Relaxed structures: InGaScAlO6

A uniaxial stress strained InGaScAlO6 along [0001]. Positive strain is tensile. Indices refer to the conventional cell of the ordered crystal (R3). The atoms and the rest of the lattice relaxed, so that the only stress is the imposed one.

InGaScAlO6 (R3), -3% uniaxial strain along [0001], relaxed in PBE (VASP):
{"group": "R3", "cell": {"a": 5.259, "c": 13.502}, "sites": [["Al", "3a", 0, 0, 0.1488], ["Ga", "3a", 0, 0, 0.36], ["In", "3a", 0, 0, 0.8637], ["O", "9b", 0.0182, 0.6831, 0.748], ["O", "9b", 0.0209, 0.2889, 0.2462], ["Sc", "3a", 0, 0, 0.645]]}

InGaScAlO6 (R3), -1.5% uniaxial strain along [0001], relaxed in PBE (VASP):
{"group": "R3", "cell": {"a": 5.239, "c": 13.71}, "sites": [["Al", "3a", 0, 0, 0.1493], ["Ga", "3a", 0, 0, 0.3594], ["In", "3a", 0, 0, 0.8621], ["O", "9b", 0.018, 0.6827, 0.7482], ["O", "9b", 0.0213, 0.2896, 0.2463], ["Sc", "3a", 0, 0, 0.6457]]}

InGaScAlO6 (R3), +1.5% uniaxial strain along [0001], relaxed in PBE (VASP):
{"group": "R3", "cell": {"a": 5.203, "c": 14.128}, "sites": [["Al", "3a", 0, 0, 0.1503], ["Ga", "3a", 0, 0, 0.3585], ["In", "3a", 0, 0, 0.8592], ["O", "9b", 0.0176, 0.682, 0.7487], ["O", "9b", 0.0219, 0.2912, 0.2463], ["Sc", "3a", 0, 0, 0.6469]]}

InGaScAlO6 (R3), +3% uniaxial strain along [0001], relaxed in PBE (VASP):
{"group": "R3", "cell": {"a": 5.186, "c": 14.337}, "sites": [["Al", "3a", 0, 0, 0.1508], ["Ga", "3a", 0, 0, 0.3582], ["In", "3a", 0, 0, 0.8578], ["O", "9b", 0.0175, 0.6817, 0.7489], ["O", "9b", 0.0222, 0.292, 0.2464], ["Sc", "3a", 0, 0, 0.6473]]}

InGaScAlO6 (R3), +3% uniaxial strain along [0001], other dimensions held, relaxed in PBE (VASP):
{"group": "R3", "cell": {"a": 5.221, "c": 14.337}, "sites": [["Al", "3a", 0, 0, 0.8492], ["Ga", "3a", 0, 0, 0.6416], ["In", "3a", 0, 0, 0.142], ["O", "9b", 0.002, 0.6514, 0.5844], ["O", "9b", 0.0633, 0.3751, 0.4203], ["Sc", "3a", 0, 0, 0.3532]]}
